Computed properties of Cu2CdHfO4 (P4mm)

Cu2CdHfO4 was derived from Cu2ZnSnO4 (P4mm; itself made from SnO by substitution) by replacing Zn by Cd, then replacing Sn by Hf.

Method
rVV10: plane-wave DFT (our DFT code), gave the structure
r2SCAN+rVV10: meta-GGA DFT (VASP), relaxed for itself

Computing times, on virtual CPUs of a shared Intel Xeon (Granite Rapids) server
Method | k-points | One run
rVV10 (our DFT code) | 10×10×5 | 82 s on 1 CPU
r2SCAN+rVV10 (VASP) | 10×10×5 | not given
One run is the wall time to compute the 8-atom cell from scratch, at fixed geometry with those k-points, plus any analysis of its bands, orbitals and charges, which differs between methods.

An atom moved by 1.0 Å as the cell relaxed, so its bonds may not be those that it was built with. A machine-learned potential finds that this structure, once disturbed, distorts and gains at least 369 meV per atom. The density of states is a broadened average over interpolated bands, and can be 20% or more from the value at the Fermi level itself. The geometry comes from the rVV10 functional, which tends to make lattice constants too large, by up to about 3%.

Structure
{"space_group": "P4mm (No. 99)", "abc_angstrom": [3.975, 3.975, 6.476], "angles": [90, 90, 90], "sites": [["O", "2c", 0, 0.5, 0.079], ["O", "2c", 0, 0.5, 0.5888], ["Cu", "1a", 0, 0, 0.0822], ["Cu", "1b", 0.5, 0.5, 0.2462], ["Cd", "1b", 0.5, 0.5, 0.8336], ["Hf", "1a", 0, 0, 0.5025]]}

Properties
Formation energy (eV/atom): rVV10 gives −1.312
Volume per atom (Å³): rVV10 gives 12.79, r2SCAN+rVV10 gives 11.89
Density of states at E_F (states/eV per atom): rVV10 gives 0.21, r2SCAN+rVV10 gives 0.18

It has no band gap in rVV10, and the states at the Fermi level are mainly O p, Hf d and Cu d.